Relaxed structures: SrTiO3

In SrTiO3, one Ti atom in 8 was replaced by Nb or Bi. All runs used one cell of 40 atoms, in which the atoms and the lattice relaxed.

Nb substituting for Ti in SrTiO3 (Pm-3m), 1 in 8, spin-polarized, relaxed in r2SCAN (VASP):
{"group": "Pm-3m", "cell": {"a": 7.861}, "sites": [["Nb", "1a", 0, 0, 0], ["O", "6e", 0, 0, 0.2508], ["O", "6f", 0.2504, 0.5, 0.5], ["O", "12h", 0, 0.2498, 0.5], ["Sr", "8g", 0.2541, 0.2541, 0.2541], ["Ti", "1b", 0.5, 0.5, 0.5], ["Ti", "3c", 0, 0.5, 0.5], ["Ti", "3d", 0, 0, 0.5]]}

Nb substituting for Ti in SrTiO3 (Pm-3m), 1 in 8, spin-polarized, relaxed in PBEsol (VASP):
{"group": "Pm-3m", "cell": {"a": 7.825}, "sites": [["Nb", "1a", 0, 0, 0], ["O", "6e", 0, 0, 0.251], ["O", "6f", 0.2504, 0.5, 0.5], ["O", "12h", 0, 0.2498, 0.5], ["Sr", "8g", 0.2542, 0.2542, 0.2542], ["Ti", "1b", 0.5, 0.5, 0.5], ["Ti", "3c", 0, 0.5, 0.5], ["Ti", "3d", 0, 0, 0.5]]}

Bi substituting for Ti in SrTiO3 (Pm-3m), 1 in 8, spin-polarized, relaxed in r2SCAN (VASP):
{"group": "Pm-3m", "cell": {"a": 7.938}, "sites": [["Bi", "1a", 0, 0, 0], ["O", "6e", 0, 0, 0.2655], ["O", "6f", 0.2516, 0.5, 0.5], ["O", "12h", 0, 0.2523, 0.5], ["Sr", "8g", 0.2553, 0.2553, 0.2553], ["Ti", "1b", 0.5, 0.5, 0.5], ["Ti", "3c", 0, 0.5, 0.5], ["Ti", "3d", 0, 0, 0.5]]}

Bi substituting for Ti in SrTiO3 (Pm-3m), 1 in 8, spin-polarized, relaxed in PBEsol (VASP):
{"group": "Pm-3m", "cell": {"a": 7.904}, "sites": [["Bi", "1a", 0, 0, 0], ["O", "6e", 0, 0, 0.2655], ["O", "6f", 0.2516, 0.5, 0.5], ["O", "12h", 0, 0.2522, 0.5], ["Sr", "8g", 0.2557, 0.2557, 0.2557], ["Ti", "1b", 0.5, 0.5, 0.5], ["Ti", "3c", 0, 0.5, 0.5], ["Ti", "3d", 0, 0, 0.5]]}
